Relaxed structures: WO3

In WO3, one W atom in 8 (site 1 of 2) was replaced by Mg, Pd or Pt. All runs used one cell of 32 atoms, in which the atoms and the lattice relaxed.

Mg substituting for W (site 1 of 2) in WO3 (P21/c), 1 in 8, spin-polarized, relaxed in PBEsol:
32
Lattice="0.0048 7.6726 0.0081 0.0526 0.008 7.6593 7.6676 0.0047 -0.0687" pbc="T T T"
O 5.726 0.036 -0.036
O 2.03 3.726 0.137
W 2.071 0.157 1.75
W 5.613 3.697 1.723
O 5.735 1.906 1.846
O 0.02 0.01 1.908
O 3.864 0.029 1.853
O 1.914 1.946 1.89
O 3.824 3.863 1.875
O 7.626 3.873 1.853
O 1.899 5.815 1.907
O 5.764 5.752 1.856
W 1.771 4.004 2.044
W 5.908 7.537 2
O 5.785 3.885 3.726
O 2.006 3.78 3.788
O 1.916 7.671 3.765
O 5.775 7.679 3.791
W 5.934 4.011 5.541
W 1.798 7.535 5.58
O 3.85 0.021 5.689
O 5.777 1.951 5.665
O 7.679 3.78 5.75
O 5.801 5.821 5.673
O 7.656 7.68 5.651
W 5.641 0.163 5.827
O 2.074 1.774 5.832
O 4.027 3.73 5.817
Mg 2.022 3.78 5.796
O 2.024 5.792 5.801
O 1.947 0.03 7.618
O 5.785 3.863 7.589

Pd substituting for W (site 1 of 2) in WO3 (P21/c), 1 in 8, spin-polarized, relaxed in PBEsol:
32
Lattice="0.0126 7.6047 -0.0001 0.059 0.0001 7.5519 7.5966 0.0126 -0.0608" pbc="T T T"
O 5.697 3.608 0.009
O 1.899 3.805 0.043
O 5.716 5.773 1.641
O 0.06 0.034 1.668
W 5.877 0.213 1.694
O 7.577 3.82 1.85
W 2.12 7.498 1.813
O 1.93 1.859 1.874
W 1.823 3.694 1.888
O 3.808 3.825 1.884
W 5.624 4.013 1.936
O 1.933 5.692 1.883
O 5.744 1.959 2.066
O 3.89 7.599 2.072
O 1.926 3.794 3.732
O 5.952 7.401 3.699
O 1.738 7.607 3.737
O 5.72 4.051 3.762
O 5.748 1.872 5.423
O 3.84 7.587 5.415
W 5.648 7.476 5.47
W 1.815 0.028 5.587
O 7.604 3.813 5.623
O 1.943 1.865 5.667
W 5.766 3.68 5.716
Pd 1.952 3.812 5.664
O 3.897 3.802 5.651
O 1.943 5.757 5.655
O 7.601 0.016 5.811
O 5.73 5.703 5.841
O 5.569 0.253 7.487
O 2.206 7.587 7.533
